Trigonal Hf2FeN from first principles

Hf2FeN was derived from Hf2InN (R3m) by replacing In by Al, then replacing Al by Fe.

How was it computed?
r2SCAN: meta-GGA DFT (VASP), gave the structure
PBEsol: plane-wave DFT (VASP), relaxed for itself
MACE-MPA-0: machine-learned potential, relaxed for itself

Computing times, on virtual CPUs of a shared Intel Xeon server
Method | k-points | One run
r2SCAN (VASP) | 14×14×14 | 5.9 min on 8 CPUs
PBEsol (VASP) | 14×14×14 | 4 min on 2 CPUs
TM (VASP) | 14×14×14 | 19 min on 2 CPUs
HSE06 (VASP) | 8×8×8 | 2.7 h on 16 CPUs
RPA@PBEsol (VASP) | n/a | 2 h on 16 CPUs
MACE-MPA-0 | n/a | under 1 s on 1 CPU
One run is the wall time to compute the 4-atom cell from scratch, at fixed geometry with those k-points, plus any analysis of its bands, orbitals and charges, which differs between methods. The RPA's time for a cell covers about twenty starts of its program, on the primitive cell and several k-meshes, which count as one run.

r2SCAN tends to overstate a metal's moments. The Fermi velocity is from interpolated bands, which at times puts it 10 to 20% too low. The density of states is a broadened average over interpolated bands, and can be 20% or more from the value at the Fermi level itself. Bulk Hf2FeN was computed with parallel spins. At its relaxed geometry under PBEsol, the lower of two antiparallel starts ends within 15 meV per magnetic atom, so the true order is left open. That test may not hold for r2SCAN, which finds much larger moments.

What does the calculation predict?
Property | r2SCAN | PBEsol | MACE-MPA-0
Formation energy (eV/atom) | −0.834 | −0.881 | −0.833
Spin moment per atom (μB) | 0.32 | 0.19 | n/a
Volume per atom (Å³) | 14.46 | 13.75 | 14.16
Bulk modulus (GPa) | n/a | n/a | 127
Density of states at E_F (states/eV per atom) | 0.41 | 0.52 | n/a
Mean Fermi velocity (10⁵ m/s) | 2.8 | 3.0 | n/a

It has no band gap in r2SCAN, and the states at the Fermi level are mainly Hf d and Fe d.

What is known of its stability?
At 0 K, MACE-MPA-0 finds a vibration that is very soft or unstable. The RPA's numerical error is about 5 meV per atom in a crystal with a clear gap and 15 in one without (40 in a magnetic metal), or at times three times that, so it doesn't resolve smaller differences. Its formation energies count from magnetic elements whose own energies can be 0.1 to 0.2 eV per atom off. In RPA@PBEsol (VASP), at the r2SCAN geometry and so with some strain energy, this crystal's formation energy from the elements is −0.737 eV/atom.

Where are the atoms?
{"space_group": "R3m (No. 160, hexagonal axes)", "abc_angstrom": [3.142, 3.142, 20.292], "angles": [90, 90, 120], "sites": [["N", "3a", 0, 0, 0.6131], ["Fe", "3a", 0, 0, 0.4443], ["Hf", "3a", 0, 0, 0.0092], ["Hf", "3a", 0, 0, 0.2102]]}